Relaxed structures: AlB3N4

In AlB3N4, every N atom was replaced by P, As or Sb. Each began in the structure of AlB3N4, and the atoms and the lattice relaxed within its symmetry.

AlB3Sb4 (Imm2), unstable to distortion according to a learned potential, relaxed in PBE+D3(BJ) (VASP):
{"group": "Imm2", "cell": {"a": 3.876, "b": 13.652, "c": 6.902}, "sites": [["Al", "2a", 0, 0, 0.3502], ["B", "2b", 0, 0.5, 0.3382], ["B", "4d", 0, 0.2473, 0.9914], ["Sb", "2a", 0, 0, 0.7078], ["Sb", "2b", 0, 0.5, 0.6381], ["Sb", "4d", 0, 0.2291, 0.3248]]}
